Computed properties of NbVN2 (Pmma)

The starting structure is that of NbN (P6_3/mmc), with 1/2 of the Nb replaced by V in one ordered arrangement.

We optimised the atoms and lattice with plane-wave PBE in VASP, keeping the symmetry. For comparison we relaxed it with the machine-learned potential MACE-MPA-0.

Computing times, on virtual CPUs of a shared server
Method | k-points | One run
PBE (VASP) | 7×12×7 | 3.4 min on 1 CPU
MACE-MPA-0 | n/a | under 1 s on 1 CPU
One run is the wall time to compute the 8-atom cell from scratch, at fixed geometry with those k-points, plus any analysis of its bands, orbitals and charges, which differs between methods.

The density of states is a broadened average over interpolated bands, and can be 20% or more from the value at the Fermi level itself. The k-mesh alone can make changes of about 3% in the density of states, so its trend here is hardly resolved.

Method | Formation energy (eV/atom) | Volume per atom (Å³) | Bulk modulus (GPa) | Density of states at E_F (states/eV per atom)
PBE | −1.081 | 9.76 | n/a | 0.32
MACE-MPA-0 | −0.971 | 9.76 | 290 | n/a

It has no band gap in PBE, and the states at the Fermi level are mainly V d and Nb d.

At 0 K, MACE-MPA-0 finds it unstable, with imaginary vibration in a supercell of 64 atoms (down to 34i cm⁻¹).

The crystal is orthorhombic, Pmma (No. 51), with a = 5.378 Å, b = 2.899 Å, c = 5.005 Å. Its sites are N 2a (0, 0, 0), 2d (0, 1/2, 1/2); V 2e (1/4, 0, 0.663); Nb 2f (1/4, 1/2, 0.170).